Tetragonal RuCr2Pd from first principles

RuCr2Pd was modelled from RuFe2Pd (P4/mmm; itself made from CoFe by substitution) by replacing Fe by Cr.

Method
Structure relaxed by PBEsol in the program VASP.

Computing times, on virtual CPUs of a shared server
Method | k-points | One run
PBEsol (VASP) | 13×13×4 | 2.7 min on 6 CPUs
One run is the wall time to compute the 8-atom cell from scratch, at fixed geometry with those k-points, plus any analysis of its bands, orbitals and charges, which differs between methods.

A machine-learned potential finds that this structure, once disturbed, distorts and gains at least 139 meV per atom. The density of states is a broadened average over interpolated bands, and can be 20% or more from the value at the Fermi level itself. Bulk RuCr2Pd was computed with one antiparallel order, which can lower its symmetry. At its relaxed geometry under PBEsol, the parallel order ends about 25 meV per magnetic atom higher, and no other order was tried.

Properties
Method | Formation energy (eV/atom) | Volume per atom (Å³) | Density of states within 0.4 eV of E_F (states/eV per atom)
PBEsol | 0.269 | 13.43 | 1.38

It has no band gap in PBEsol, and the states at the Fermi level are mainly Cr d. The machine-learned potential PET-OMat-S has no result, as it relaxes the crystal to another structure.

Stability
In PBEsol it is unstable against its elements.

Structure
{"space_group": "P4/mmm (No. 123)", "abc_angstrom": [3.04, 3.04, 5.815], "angles": [90, 90, 90], "sites": [["Cr", "2g", 0, 0, 0.2567], ["Ru", "1d", 0.5, 0.5, 0.5], ["Pd", "1c", 0.5, 0.5, 0]]}